GaSbSe3 (Immm)

GaSbSe3 was derived from BiSbTe3 (Immm; itself made from Sb2Te3 by substitution) by replacing Te by Se, then replacing Bi by Ga.

The geometry is from PBE (VASP, 450 eV cutoff) under symmetry constraints. Values from the machine-learned potential MACE-MPA-0 follow a separate relaxation.

Computing times, on virtual CPUs of a shared server
Method | k-points | Work | Runs | Total CPU time
PBE (VASP) | 8×8×8 | 6 cells of 10 atoms, relaxed | 41 | 4.3 h
MACE-MPA-0 | n/a | 6 cells of 10 atoms, relaxed, some with phonons | 155 | 1.1 min
This crystal was computed as one of a series. A total includes any relaxation, mostly from another method's geometry, and further runs for band edges, spin states, other properties or references, whose cells and meshes can differ.

The density of states is a broadened average over interpolated bands, and can be 20% or more from the value at the Fermi level itself.

Property | PBE | MACE-MPA-0
Formation energy (eV/atom) | −0.170 | −0.167
Volume per atom (Å³) | 24.51 | 24.62
Density of states at E_F (states/eV per atom) | 0.31 | n/a

It has no band gap in PBE.

At 0 K, MACE-MPA-0 finds it unstable, with imaginary vibration at the zone centre (down to 84i cm⁻¹).

The crystal is orthorhombic (Immm). Its primitive cell in extended XYZ format, in Å:
10
Lattice="-3.9347 0 0 0 5.7154 0 1.9673 -2.8577 -10.8972" pbc="T T T"
Sb -1.967 0 -4.118
Sb 0 2.858 -6.78
Se 0 0 -2.202
Se -1.967 2.858 -8.695
Se -1.967 2.858 -3.807
Se 0 0 -7.09
Se -1.967 2.858 0
Se -1.967 0 0
Ga -1.967 0 -8.924
Ga 0 2.858 -1.973